Relaxed structures: Nb3Sn

In Nb3Sn, a fraction x of the Sn atoms was replaced by Sb. Every composition used one cell of 8 atoms with 2 of these sites, and the atoms and the lattice relaxed.

Nb6SnSb (Pm-3), relaxed in PBE (ABINIT):
{"group": "Pm-3", "cell": {"a": 5.311}, "sites": [["Nb", "6f", 0, 0.5, 0.2478], ["Sb", "1a", 0, 0, 0], ["Sn", "1b", 0.5, 0.5, 0.5]]}
